Relaxed structures from a DFT study of InGaZnO4 (R3m) with W on 25% of the Zn sites (3.1×10²¹ cm⁻³); crystal with Ga and Zn in separate layers, periodic array of neutral dopants, at the undoped r2SCAN lattice

They can include metastable forms, forms that only their symmetry keeps from distorting, and reference structures, such as a clean host or a free molecule. Many lattices were held, and may come from another functional.

A doped cell (Ga4In4WZn3O16, net moment 2.4 μB), relaxed in r2SCAN on the undoped crystal's lattice:
{"group": "R3m", "cell": {"a": 6.621, "c": 25.765}, "sites": [["Ga", "3a", 0, 0, 0.5687], ["Ga", "9b", 0.1696, 0.3392, 0.8988], ["In", "3a", 0, 0, 0.7812], ["In", "9b", 0.1684, 0.3368, 0.1177], ["O", "3a", 0, 0, 0.0745], ["O", "3a", 0, 0, 0.4939], ["O", "3a", 0, 0, 0.6453], ["O", "3a", 0, 0, 0.9107], ["O", "9b", 0.0024, 0.5012, 0.9051], ["O", "9b", 0.0028, 0.5014, 0.0766], ["O", "9b", 0.0029, 0.5014, 0.4918], ["O", "9b", 0.1685, 0.337, 0.9806], ["W", "3a", 0, 0, 0.9957], ["Zn", "9b", 0.17, 0.34, 0.3347]]}

A doped cell (4 Ga, 4 In, 16 O, 1 W and 3 Zn atoms, net moment 2.9 μB), relaxed in r2SCAN on the undoped crystal's lattice:
28
Lattice="-3.3106 5.7342 0 6.6213 0 0 0 -3.8228 -8.5883" pbc="T T T"
Zn 3.311 1.826 -8.573
W 3.311 -3.536 -8.465
O -1.54 0.879 -8.08
O 1.54 0.879 -8.08
O 0 -1.993 -8.016
O 3.311 -1.645 -7.999
O 0 2.042 -6.283
O 3.311 1.837 -6.188
Ga 0 -1.956 -6.051
O 1.625 -0.951 -6.055
O 4.997 -0.951 -6.055
Ga -1.635 0.941 -6.039
Ga 1.635 0.941 -6.039
Ga 3.311 -1.786 -5.935
O -1.62 0.976 -4.117
O 1.62 0.976 -4.117
O 0 3.838 -4.051
O 3.311 3.787 -4.118
In 1.634 -0.956 -3.022
In 4.988 -0.956 -3.022
In 0 1.905 -2.975
In 3.311 1.909 -3.048
O -1.663 2.865 -1.993
O 1.663 2.865 -1.993
O 0 -0.024 -1.945
O 3.311 0.009 -1.936
Zn -1.547 2.833 -0.068
Zn 1.547 2.833 -0.068
